Relaxed structures: LaZr2Pd2

Superlattices of LaZr2Pd2 and GdZr2Pd2 were built with (001) interfaces. Each has n planes of La and then n of Gd, and n was varied. Indices refer to the conventional cell of the ordered crystal (I4/mmm). Each stands free: its atoms and lattice relaxed, so the two kinds of layer share one in-plane lattice. The two pure crystals are given unstrained, in the same structure.

LaZr2Pd2 (I4/mmm), relaxed in PBEsol (VASP):
{"group": "I4/mmm", "cell": {"a": 4.648, "c": 10.564}, "sites": [["La", "2a", 0, 0, 0], ["Pd", "4e", 0, 0, 0.3756], ["Zr", "4d", 0, 0.5, 0.25]]}

GdZr2Pd2 (I4/mmm), spin-polarized, relaxed in r2SCAN (VASP):
{"group": "I4/mmm", "cell": {"a": 4.629, "c": 10.683}, "sites": [["Gd", "2a", 0, 0, 0], ["Pd", "4e", 0, 0, 0.3789], ["Zr", "4d", 0, 0.5, 0.25]]}
